Computed properties of Sc3Fe2Mn6Ni (R-3m)

Sc3Fe2Mn6Ni was derived from Y3Fe2Co6Ni (R-3m) by replacing Y by Sc, then replacing Co by Mn.

Structure relaxed by PBEsol in the program VASP. Relaxed separately: the machine-learned potential PET-OMat-S.

Computing times, on virtual CPUs of a shared Intel Xeon server
Method | k-points | One run
PBEsol (VASP) | 8×8×8 | not given
PET-OMat-S | n/a | under 1 s on 1 CPU
PBEsol+DMFT (w2dynamics) | 8×8×8 | 8.9 min on 16 CPUs
One run is the wall time to compute the 12-atom cell from scratch, at fixed geometry with those k-points, plus any analysis of its bands, orbitals and charges, which differs between methods. DMFT's k-points and times are for primitive cells, which can have fewer atoms, and one run covers its bands and all the iterations of its loop.

The formation energy's elemental references include antiferromagnetic fcc Mn. The density of states is a broadened average over interpolated bands, and can be 20% or more from the value at the Fermi level itself. Bulk Sc3Fe2Mn6Ni was computed with parallel spins. At its relaxed geometry under PBEsol, one antiparallel start ends about 120 meV per magnetic atom higher, and no other order was tried.

The crystal is trigonal (R-3m). Its primitive cell in fractional coordinates:
a, b, c = 4.673, 4.673, 8.597 Å; α, β, γ = 105.77°, 90°, 120°
Fe 0.6656 0.3313 0.9969
Fe 0.3344 0.6687 0.0031
Mn 0.9219 0.3385 0.755
Mn 0.0781 0.6615 0.245
Mn 0.4166 0.8332 0.755
Mn 0.5834 0.1668 0.245
Mn 0.4166 0.3385 0.755
Mn 0.5834 0.6615 0.245
Ni 0.5 0 0.5
Sc 0 0 0
Sc 0.8573 0.7147 0.572
Sc 0.1427 0.2853 0.428

Formation energy (eV/atom): PBEsol gives −0.128, PET-OMat-S gives −0.136
Spin moment per atom (μB): PBEsol gives 0.40
Volume per atom (Å³): PBEsol gives 12.86, PET-OMat-S gives 13.74
Bulk modulus (GPa): PET-OMat-S gives 109
Density of states within 0.4 eV of E_F (states/eV per atom): PBEsol gives 1.26

It has no band gap in PBEsol, and the states at the Fermi level are mainly Mn d. Dynamical mean-field theory (PBEsol+DMFT in w2dynamics; U = 6.6 eV and J = 0.82 eV on Fe d; U = 6 eV and J = 0.76 eV on Mn d; U = 8.5 eV and J = 0.93 eV on Ni d) describes the paramagnet at 600 K. Such results depend on U and J. The paramagnet is a Fermi liquid. It has a mass enhancement of 1.9 and unscreened d moments of up to 0.9 μB.

At 0 K, PET-OMat-S finds no imaginary vibration in a supercell of 48 atoms.